Computed properties of Cu3CoN (R3m)

Cu3CoN was modelled from Fe3CoN (R3m; itself made from Fe4N by substitution) by replacing Fe by Ni, then replacing Ni by Cu.

How was it computed?
Quantum ESPRESSO relaxed the cell in PBE, with GBRV 1.5 ultrasoft PBE pseudopotentials, cutoffs of 45 Ry for the orbitals and 360 Ry for the density, and Gaussian smearing of 0.1 eV. A copy was also relaxed with the machine-learned potential PET-OMat-S.

Computing times, on virtual CPUs of a shared server
Method | k-points | One run
PBE (Quantum ESPRESSO) | 10×10×10 | 1.9 min on 8 CPUs
revTPSS (VASP) | 10×10×10 | not given
PET-OMat-S | n/a | under 1 s on 1 CPU
One run is the wall time to compute the 5-atom cell from scratch, at fixed geometry with those k-points, plus any analysis of its bands, orbitals and charges, which differs between methods.

A machine-learned potential finds that this structure, once disturbed, distorts and gains at least 83 meV per atom. The density of states is a broadened average over interpolated bands, and can be 20% or more from the value at the Fermi level itself. Bulk Cu3CoN was computed with parallel spins. At its relaxed geometry under PBE, one antiparallel start ends within 15 meV per magnetic atom, so the true order is left open.

What does the calculation predict?
Formation energy (eV/atom): PBE gives 0.471, PET-OMat-S gives 0.412
Spin moment per atom (μB): PBE gives 0.12
Volume per atom (Å³): PBE gives 11.63, PET-OMat-S gives 11.62
Density of states at E_F (states/eV per atom): PBE gives 0.71

It has no band gap in PBE, and the states at the Fermi level are mainly Co d and Cu d.

What is known of its stability?
At 0 K, PET-OMat-S finds almost no stiffness against one strain. In PBE it is unstable against its elements.

Where are the atoms?
{"space_group": "R3m (No. 160, hexagonal axes)", "abc_angstrom": [5.407, 5.407, 6.889], "angles": [90, 90, 120], "sites": [["N", "3a", 0, 0, 0.9835], ["Cu", "9b", 0.1818, 0.3636, 0.093], ["Co", "3a", 0, 0, 0.7377]]}